CaMgGe (P-62m)

The starting structure is a calculated one from the Open Quantum Materials Database.

Method
r2SCAN: meta-GGA DFT (VASP), gave the structure
HSE06: hybrid DFT (VASP), at the r2SCAN geometry
PBEsol: plane-wave DFT (VASP), relaxed for itself
PET-OMat-S: machine-learned potential, relaxed for itself

Computing times, on virtual CPUs of a shared Intel Xeon server
Method | k-points | One run
r2SCAN (VASP) | 4×4×6 | not given
PBEsol (VASP) | 4×4×6 | not given
r2SCAN+D3(BJ) (GPAW) | 4×4×6 | 4.4 min on 6 CPUs
HSE06 (VASP) | 2×2×3 | not given
PBE0 (VASP) | 2×2×3 | not given
PET-OMat-S | n/a | under 1 s on 1 CPU
One run is the wall time to compute the 9-atom cell from scratch, at fixed geometry with those k-points, plus any analysis of its bands, orbitals and charges, which differs between methods.

Optical values are for the mean permittivity over polarisations, from direct transitions, broadened by 0.1 eV or more, and lack excitons, local fields and phonons. They have a k-mesh of their own (6×6×10), which can leave them a few per cent off. For HSE06 they come from the transitions of r2SCAN, all moved by the difference between the direct gaps, which can jump by a few tenths of an eV where that gap changes its k-point or its bands. The onset of absorption is not the band gap. In tests on known crystals, it was typically 23% too low in PBEsol and 8% too low in r2SCAN, but 9% too high with the hybrid HSE06. In tests on known crystals, the index and extinction at 193 nm were typically 0.1 off, and at times 0.6. A method whose gap is too narrow can find absorption in a crystal that is really transparent at that wavelength. A review of the runs doubts the band gap, refractive index at 589 nm, reflectance at 589 nm, extinction coefficient at 193 nm and onset of strong absorption (10 per μm) from PBE0 (VASP), as the run may have ended in a false, metastable or unconverged electronic or spin state.

Structure
{"space_group": "P-62m (No. 189)", "abc_angstrom": [7.306, 7.306, 4.477], "angles": [90, 90, 120], "sites": [["Mg", "3g", 0, 0.7481, 0.5], ["Ca", "3f", 0, 0.4226, 0], ["Ge", "1a", 0, 0, 0], ["Ge", "2d", 0.3333, 0.6667, 0.5]]}

Properties
Property | r2SCAN | HSE06 | PBEsol | PET-OMat-S
Band gap (eV) | 0.07 | 0.32 | 0.00 | n/a
Formation energy (eV/atom) | −0.644 | n/a | −0.598 | −0.557
Volume per atom (Å³) | 22.99 | n/a | 22.58 | 23.36
Onset of strong absorption (10 per μm), in eV | 1.56 | 1.79 | n/a | n/a
Reflectance at 589 nm (%) | 58.0 | 58.6 | 60.6 | n/a
Refractive index at 589 nm | 4.73 | 6.09 | 4.20 | n/a
Extinction coefficient at 193 nm | 1.88 | 1.96 | 1.80 | n/a
Bulk modulus (GPa) | n/a | n/a | 51 | 46
Shear modulus (GPa) | n/a | n/a | 44 | 38
Debye temperature from elasticity (K) | n/a | n/a | 418 | 394
Highest TO phonon at Γ (cm⁻¹) | n/a | n/a | 286 | 264

The r2SCAN gap is so narrow that the bands may be crossed or inverted.

Stability
At 0 K, PBEsol finds no imaginary vibration at the zone centre.